Relaxed structures: TiMo2Si2C5

In TiMo2Si2C5, one Ti atom in 4 was replaced by V or W. All runs used one cell of 40 atoms, in which the atoms and the lattice relaxed.

TiMo2Si2C5 (R3m), relaxed in HSE06:
{"group": "R3m", "cell": {"a": 3.157, "c": 40.464}, "sites": [["C", "3a", 0, 0, 0.136], ["C", "3a", 0, 0, 0.3987], ["C", "3a", 0, 0, 0.6005], ["C", "3a", 0, 0, 0.8726], ["C", "3a", 0, 0, 0.9952], ["Mo", "3a", 0, 0, 0.1841], ["Mo", "3a", 0, 0, 0.4471], ["Si", "3a", 0, 0, 0.6485], ["Si", "3a", 0, 0, 0.9201], ["Ti", "3a", 0, 0, 0.0472]]}

TiMo2Si2C5 (R3m), relaxed in HISS:
{"group": "R3m", "cell": {"a": 3.147, "c": 40.274}, "sites": [["C", "3a", 0, 0, 0.1359], ["C", "3a", 0, 0, 0.3987], ["C", "3a", 0, 0, 0.6005], ["C", "3a", 0, 0, 0.8726], ["C", "3a", 0, 0, 0.9952], ["Mo", "3a", 0, 0, 0.184], ["Mo", "3a", 0, 0, 0.4473], ["Si", "3a", 0, 0, 0.6485], ["Si", "3a", 0, 0, 0.9202], ["Ti", "3a", 0, 0, 0.0473]]}

V substituting for Ti in TiMo2Si2C5 (R3m), 1 in 4, relaxed in r2SCAN:
{"group": "R3m", "cell": {"a": 6.325, "c": 40.564}, "sites": [["C", "3a", 0, 0, 0.1008], ["C", "3a", 0, 0, 0.3728], ["C", "3a", 0, 0, 0.4965], ["C", "3a", 0, 0, 0.6372], ["C", "3a", 0, 0, 0.8985], ["C", "9b", 0.0003, 0.5002, 0.4952], ["C", "9b", 0.0009, 0.5005, 0.1008], ["C", "9b", 0.1681, 0.3361, 0.7065], ["C", "9b", 0.1692, 0.3384, 0.9686], ["C", "9b", 0.1722, 0.3444, 0.2305], ["Mo", "3a", 0, 0, 0.6852], ["Mo", "3a", 0, 0, 0.9472], ["Mo", "9b", 0.167, 0.334, 0.0172], ["Mo", "9b", 0.17, 0.34, 0.2799], ["Si", "3a", 0, 0, 0.1487], ["Si", "3a", 0, 0, 0.4201], ["Si", "9b", 0.1668, 0.3337, 0.4822], ["Si", "9b", 0.1669, 0.3338, 0.7537], ["Ti", "9b", 0.001, 0.5005, 0.5471], ["V", "3a", 0, 0, 0.5476]]}

V substituting for Ti in TiMo2Si2C5 (R3m), 1 in 4, relaxed in PBEsol:
{"group": "R3m", "cell": {"a": 6.298, "c": 40.404}, "sites": [["C", "3a", 0, 0, 0.1015], ["C", "3a", 0, 0, 0.3629], ["C", "3a", 0, 0, 0.5032], ["C", "3a", 0, 0, 0.6273], ["C", "3a", 0, 0, 0.8991], ["C", "9b", 0.0029, 0.5015, 0.6269], ["C", "9b", 0.0054, 0.5027, 0.3649], ["C", "9b", 0.0112, 0.5056, 0.1029], ["C", "9b", 0.1668, 0.3336, 0.838], ["C", "9b", 0.1672, 0.3344, 0.2324], ["Mo", "3a", 0, 0, 0.053], ["Mo", "3a", 0, 0, 0.3149], ["Mo", "9b", 0.0002, 0.5001, 0.3164], ["Mo", "9b", 0.007, 0.5035, 0.0537], ["Si", "3a", 0, 0, 0.5799], ["Si", "3a", 0, 0, 0.851], ["Si", "9b", 0.0002, 0.5001, 0.8509], ["Si", "9b", 0.0004, 0.5002, 0.5795], ["Ti", "9b", 0.167, 0.334, 0.7861], ["V", "3a", 0, 0, 0.4525]]}

V substituting for Ti in TiMo2Si2C5 (R3m), 1 in 4, relaxed in HSE06:
{"group": "R3m", "cell": {"a": 6.303, "c": 40.297}, "sites": [["C", "3a", 0, 0, 0.1011], ["C", "3a", 0, 0, 0.3624], ["C", "3a", 0, 0, 0.5032], ["C", "3a", 0, 0, 0.6279], ["C", "3a", 0, 0, 0.8992], ["C", "9b", 0.0033, 0.5016, 0.6272], ["C", "9b", 0.0076, 0.5038, 0.365], ["C", "9b", 0.0112, 0.5056, 0.103], ["C", "9b", 0.1669, 0.3338, 0.838], ["C", "9b", 0.1672, 0.3345, 0.2326], ["Mo", "3a", 0, 0, 0.0524], ["Mo", "3a", 0, 0, 0.3147], ["Mo", "9b", 0.009, 0.5045, 0.0534], ["Mo", "9b", 0.1667, 0.3335, 0.6498], ["Si", "3a", 0, 0, 0.58], ["Si", "3a", 0, 0, 0.8511], ["Si", "9b", 0.0001, 0.5, 0.851], ["Si", "9b", 0.0005, 0.5002, 0.5795], ["Ti", "9b", 0.1675, 0.335, 0.7859], ["V", "3a", 0, 0, 0.4522]]}

W substituting for Ti in TiMo2Si2C5 (R3m), 1 in 4, relaxed in r2SCAN:
{"group": "R3m", "cell": {"a": 6.337, "c": 40.722}, "sites": [["C", "3a", 0, 0, 0.1007], ["C", "3a", 0, 0, 0.3729], ["C", "3a", 0, 0, 0.4958], ["C", "3a", 0, 0, 0.6378], ["C", "3a", 0, 0, 0.8988], ["C", "9b", 0.0003, 0.5002, 0.4949], ["C", "9b", 0.0008, 0.5004, 0.1006], ["C", "9b", 0.1683, 0.3366, 0.7065], ["C", "9b", 0.1684, 0.3368, 0.2308], ["C", "9b", 0.169, 0.3381, 0.969], ["Mo", "3a", 0, 0, 0.6854], ["Mo", "3a", 0, 0, 0.9474], ["Mo", "9b", 0.1671, 0.3342, 0.0174], ["Mo", "9b", 0.17, 0.3399, 0.2806], ["Si", "3a", 0, 0, 0.1484], ["Si", "3a", 0, 0, 0.4198], ["Si", "9b", 0.1671, 0.3342, 0.7534], ["Si", "9b", 0.1684, 0.3368, 0.4816], ["Ti", "9b", 0.0036, 0.5018, 0.5471], ["W", "3a", 0, 0, 0.5472]]}

W substituting for Ti in TiMo2Si2C5 (R3m), 1 in 4, relaxed in PBEsol:
{"group": "R3m", "cell": {"a": 6.309, "c": 40.582}, "sites": [["C", "3a", 0, 0, 0.1011], ["C", "3a", 0, 0, 0.3625], ["C", "3a", 0, 0, 0.504], ["C", "3a", 0, 0, 0.6273], ["C", "3a", 0, 0, 0.8992], ["C", "9b", 0.0021, 0.5011, 0.1025], ["C", "9b", 0.0033, 0.5017, 0.6269], ["C", "9b", 0.005, 0.5025, 0.3645], ["C", "9b", 0.1668, 0.3336, 0.8382], ["C", "9b", 0.1671, 0.3342, 0.2326], ["Mo", "3a", 0, 0, 0.0527], ["Mo", "3a", 0, 0, 0.3148], ["Mo", "9b", 0.0007, 0.5004, 0.3161], ["Mo", "9b", 0.0064, 0.5032, 0.053], ["Si", "3a", 0, 0, 0.5801], ["Si", "3a", 0, 0, 0.8513], ["Si", "9b", 0.0008, 0.5004, 0.5797], ["Si", "9b", 0.0033, 0.5016, 0.8515], ["Ti", "9b", 0.1685, 0.3369, 0.7862], ["W", "3a", 0, 0, 0.4527]]}

W substituting for Ti in TiMo2Si2C5 (R3m), 1 in 4, relaxed in HSE06:
{"group": "R3m", "cell": {"a": 6.318, "c": 40.44}, "sites": [["C", "3a", 0, 0, 0.1379], ["C", "3a", 0, 0, 0.3993], ["C", "3a", 0, 0, 0.6007], ["C", "3a", 0, 0, 0.8722], ["C", "3a", 0, 0, 0.996], ["C", "9b", 0.0005, 0.5002, 0.9951], ["C", "9b", 0.001, 0.5005, 0.6005], ["C", "9b", 0.1677, 0.3354, 0.7308], ["C", "9b", 0.1683, 0.3366, 0.2061], ["C", "9b", 0.1701, 0.3402, 0.4688], ["Mo", "3a", 0, 0, 0.1853], ["Mo", "3a", 0, 0, 0.4478], ["Mo", "9b", 0.1667, 0.3334, 0.5171], ["Mo", "9b", 0.1707, 0.3413, 0.7806], ["Si", "3a", 0, 0, 0.6486], ["Si", "3a", 0, 0, 0.9197], ["Si", "9b", 0.1671, 0.3342, 0.2535], ["Si", "9b", 0.1683, 0.3366, 0.9817], ["Ti", "9b", 0.0042, 0.5021, 0.0475], ["W", "3a", 0, 0, 0.0476]]}

W substituting for Ti in TiMo2Si2C5 (R3m), 1 in 4, relaxed in HISS:
{"group": "R3m", "cell": {"a": 6.293, "c": 40.281}, "sites": [["C", "3a", 0, 0, 0.1006], ["C", "3a", 0, 0, 0.3621], ["C", "3a", 0, 0, 0.5041], ["C", "3a", 0, 0, 0.6277], ["C", "3a", 0, 0, 0.8994], ["C", "9b", 0.0019, 0.5009, 0.1026], ["C", "9b", 0.0035, 0.5017, 0.6273], ["C", "9b", 0.0072, 0.5036, 0.3644], ["C", "9b", 0.1669, 0.3338, 0.8383], ["C", "9b", 0.1671, 0.3343, 0.2328], ["Mo", "3a", 0, 0, 0.0521], ["Mo", "3a", 0, 0, 0.3148], ["Mo", "9b", 0.0004, 0.5002, 0.3162], ["Mo", "9b", 0.0079, 0.504, 0.0527], ["Si", "3a", 0, 0, 0.5802], ["Si", "3a", 0, 0, 0.8515], ["Si", "9b", 0.0009, 0.5005, 0.5798], ["Si", "9b", 0.0033, 0.5017, 0.8517], ["Ti", "9b", 0.1689, 0.3378, 0.7859], ["W", "3a", 0, 0, 0.4523]]}
